Monoclinic Y3Sc2InN6 from first principles

The starting structure is that of ScN (Fm-3m), with 1/2 of the Sc replaced by Y and 1/6 of the Sc replaced by In in one ordered arrangement.

The geometry is from PBEsol (VASP, 520 eV cutoff) under symmetry constraints. Values from the machine-learned potential PET-MAD-S 1.6+D3(BJ) follow a separate relaxation.

Computing times, on virtual CPUs of a shared server
Method | k-points | One run
PBEsol (VASP) | 5×8×3 | 4.4 min on 2 CPUs
PET-MAD-S 1.6+D3(BJ) | n/a | under 1 s on 1 CPU
One run is the wall time to compute the 12-atom cell from scratch, at fixed geometry with those k-points, plus any analysis of its bands, orbitals and charges, which differs between methods.

Monoclinic, Pm (No. 6), with a = 5.763 Å, b = 3.329 Å, c = 8.138 Å, β = 90.7°
N 1a (0.657, 0, 0.168), 1b (0.168, 1/2, 0.177), 1a (0.015, 0, 0.502), 1b (0.855, 1/2, 0.823), 1b (0.486, 1/2, 0.496), 1a (0.329, 0, 0.826)
Sc 1a (0.326, 0, 0.339), 1b (0.167, 1/2, 0.663)
Y 1a (0.009, 0, 0.998), 1b (0.829, 1/2, 0.333), 1a (0.663, 0, 0.670)
In 1b (0.495, 1/2, 0.005)

Y has 6 N at 2.31 to 2.47 Å; Sc has 6 N at 2.24 to 2.37 Å; In has 6 N at 2.31 to 2.56 Å.

Property | PBEsol | PET-MAD-S 1.6+D3(BJ)
Band gap (eV) | 0.50 | n/a
Formation energy (eV/atom) | −1.573 | −1.778
Volume per atom (Å³) | 13.01 | 13.11
Bulk modulus (GPa) | n/a | 168
Harmonic-mean electron mass (m_e) | 0.239 | n/a
Harmonic-mean hole mass (m_e) | 0.44 | n/a

In PBEsol the gap is direct; the valence edge is mainly N p; the conduction edge is mainly Y d and Sc d.

At 0 K, PET-MAD-S 1.6+D3(BJ) finds no imaginary vibration in a supercell of 24 atoms.